Relaxed structures: MgScGaO4

Biaxial strain was applied to MgScGaO4 in the (0001) plane. Positive strain is tensile. The atoms and the rest of the lattice relaxed, so that the only stress is the imposed one.

MgScGaO4 (R3m), -1.6% biaxial strain in the (0001) plane, relaxed in PBEsol (VASP):
{"group": "R3m", "cell": {"a": 3.247, "c": 25.44}, "sites": [["Ga", "3a", 0, 0, 0.2135], ["Mg", "3a", 0, 0, 0.7815], ["O", "3a", 0, 0, 0.1356], ["O", "3a", 0, 0, 0.2902], ["O", "3a", 0, 0, 0.7035], ["O", "3a", 0, 0, 0.8785], ["Sc", "3a", 0, 0, 0.9972]]}

MgScGaO4 (R3m), -0.8% biaxial strain in the (0001) plane, relaxed in PBEsol (VASP):
{"group": "R3m", "cell": {"a": 3.273, "c": 25.241}, "sites": [["Ga", "3a", 0, 0, 0.7865], ["Mg", "3a", 0, 0, 0.218], ["O", "3a", 0, 0, 0.1218], ["O", "3a", 0, 0, 0.2967], ["O", "3a", 0, 0, 0.7096], ["O", "3a", 0, 0, 0.8648], ["Sc", "3a", 0, 0, 0.0026]]}

MgScGaO4 (R3m), +0.8% biaxial strain in the (0001) plane, relaxed in PBEsol (VASP):
{"group": "R3m", "cell": {"a": 3.326, "c": 24.85}, "sites": [["Ga", "3a", 0, 0, 0.2135], ["Mg", "3a", 0, 0, 0.7831], ["O", "3a", 0, 0, 0.1345], ["O", "3a", 0, 0, 0.2907], ["O", "3a", 0, 0, 0.703], ["O", "3a", 0, 0, 0.8776], ["Sc", "3a", 0, 0, 0.9977]]}

MgScGaO4 (R3m), +1.6% biaxial strain in the (0001) plane, relaxed in PBEsol (VASP):
{"group": "R3m", "cell": {"a": 3.352, "c": 24.657}, "sites": [["Ga", "3a", 0, 0, 0.2134], ["Mg", "3a", 0, 0, 0.7835], ["O", "3a", 0, 0, 0.1342], ["O", "3a", 0, 0, 0.2909], ["O", "3a", 0, 0, 0.7028], ["O", "3a", 0, 0, 0.8775], ["Sc", "3a", 0, 0, 0.9978]]}

MgScGaO4 (R3m), +1.6% biaxial strain in the (0001) plane, other dimensions held, relaxed in PBEsol (VASP):
{"group": "R3m", "cell": {"a": 3.352, "c": 25.045}, "sites": [["Ga", "3a", 0, 0, 0.2135], ["Mg", "3a", 0, 0, 0.7831], ["O", "3a", 0, 0, 0.1349], ["O", "3a", 0, 0, 0.2906], ["O", "3a", 0, 0, 0.7027], ["O", "3a", 0, 0, 0.8778], ["Sc", "3a", 0, 0, 0.9974]]}
